Relaxed structures: SrCdSbBr

In SrCdSbBr, one Sb atom in 8 was replaced by As or Se. All runs used one cell of 32 atoms, in which the atoms and the lattice relaxed.

SrCdSbBr (R-3m), relaxed in r2SCAN+D3(BJ) (VASP):
{"group": "R-3m", "cell": {"a": 4.734, "c": 39.341}, "sites": [["Br", "6c", 0, 0, 0.1982], ["Cd", "6c", 0, 0, 0.3073], ["Sb", "6c", 0, 0, 0.3829], ["Sr", "6c", 0, 0, 0.1002]]}

SrCdSbBr (R-3m), relaxed in rev-vdW-DF2 (VASP):
{"group": "R-3m", "cell": {"a": 4.757, "c": 39.131}, "sites": [["Br", "6c", 0, 0, 0.1978], ["Cd", "6c", 0, 0, 0.3072], ["Sb", "6c", 0, 0, 0.3837], ["Sr", "6c", 0, 0, 0.1007]]}

As substituting for Sb in SrCdSbBr (R-3m), 1 in 8, relaxed in r2SCAN+D3(BJ) (VASP):
{"group": "R3m", "cell": {"a": 9.391, "c": 39.69}, "sites": [["As", "3a", 0, 0, 0.8832], ["Br", "3a", 0, 0, 0.2989], ["Br", "3a", 0, 0, 0.6976], ["Br", "9b", 0.1692, 0.3383, 0.6344], ["Br", "9b", 0.1693, 0.3386, 0.0324], ["Cd", "3a", 0, 0, 0.1926], ["Cd", "3a", 0, 0, 0.8112], ["Cd", "9b", 0.1672, 0.3344, 0.1408], ["Cd", "9b", 0.1727, 0.3454, 0.5264], ["Sb", "3a", 0, 0, 0.1174], ["Sb", "9b", 0.1678, 0.3357, 0.2154], ["Sb", "9b", 0.169, 0.3379, 0.4515], ["Sr", "3a", 0, 0, 0.4028], ["Sr", "3a", 0, 0, 0.6006], ["Sr", "9b", 0.0043, 0.5022, 0.5974], ["Sr", "9b", 0.1667, 0.3335, 0.7336]]}

As substituting for Sb in SrCdSbBr (R-3m), 1 in 8, relaxed in rev-vdW-DF2 (VASP):
{"group": "R3m", "cell": {"a": 9.435, "c": 39.513}, "sites": [["As", "3a", 0, 0, 0.3843], ["Br", "3a", 0, 0, 0.1972], ["Br", "3a", 0, 0, 0.7991], ["Br", "9b", 0.1693, 0.3387, 0.1349], ["Br", "9b", 0.1698, 0.3396, 0.5321], ["Cd", "3a", 0, 0, 0.3113], ["Cd", "3a", 0, 0, 0.6927], ["Cd", "9b", 0.1673, 0.3347, 0.6406], ["Cd", "9b", 0.1727, 0.3453, 0.0265], ["Sb", "3a", 0, 0, 0.6166], ["Sb", "9b", 0.168, 0.336, 0.7161], ["Sb", "9b", 0.1694, 0.3387, 0.9507], ["Sr", "3a", 0, 0, 0.1013], ["Sr", "3a", 0, 0, 0.9027], ["Sr", "9b", 0.0042, 0.5021, 0.0978], ["Sr", "9b", 0.1669, 0.3339, 0.2329]]}

Se substituting for Sb in SrCdSbBr (R-3m), 1 in 8, spin-polarized, relaxed in r2SCAN+D3(BJ) (VASP):
{"group": "R3m", "cell": {"a": 9.554, "c": 38.308}, "sites": [["Br", "3a", 0, 0, 0.1998], ["Br", "3a", 0, 0, 0.8041], ["Br", "9b", 0.0078, 0.5039, 0.8019], ["Br", "9b", 0.0088, 0.5044, 0.1974], ["Cd", "3a", 0, 0, 0.3064], ["Cd", "3a", 0, 0, 0.6935], ["Cd", "9b", 0.1671, 0.3343, 0.027], ["Cd", "9b", 0.1683, 0.3366, 0.6394], ["Sb", "3a", 0, 0, 0.3837], ["Sb", "9b", 0.0021, 0.5011, 0.6165], ["Sb", "9b", 0.0046, 0.5023, 0.3823], ["Se", "3a", 0, 0, 0.616], ["Sr", "3a", 0, 0, 0.0982], ["Sr", "3a", 0, 0, 0.8963], ["Sr", "9b", 0.0015, 0.5007, 0.1021], ["Sr", "9b", 0.1679, 0.3358, 0.2341]]}

Se substituting for Sb in SrCdSbBr (R-3m), 1 in 8, spin-polarized, relaxed in rev-vdW-DF2 (VASP):
{"group": "R3m", "cell": {"a": 9.606, "c": 38.135}, "sites": [["Br", "3a", 0, 0, 0.3003], ["Br", "3a", 0, 0, 0.6959], ["Br", "9b", 0.1705, 0.341, 0.6365], ["Br", "9b", 0.171, 0.3419, 0.031], ["Cd", "3a", 0, 0, 0.1936], ["Cd", "3a", 0, 0, 0.8068], ["Cd", "9b", 0.0012, 0.5006, 0.8059], ["Cd", "9b", 0.0036, 0.5018, 0.194], ["Sb", "3a", 0, 0, 0.1154], ["Sb", "9b", 0.1675, 0.335, 0.2176], ["Sb", "9b", 0.1692, 0.3384, 0.4503], ["Se", "3a", 0, 0, 0.8853], ["Sr", "3a", 0, 0, 0.4015], ["Sr", "3a", 0, 0, 0.6039], ["Sr", "9b", 0.0031, 0.5015, 0.5999], ["Sr", "9b", 0.1676, 0.3352, 0.7306]]}
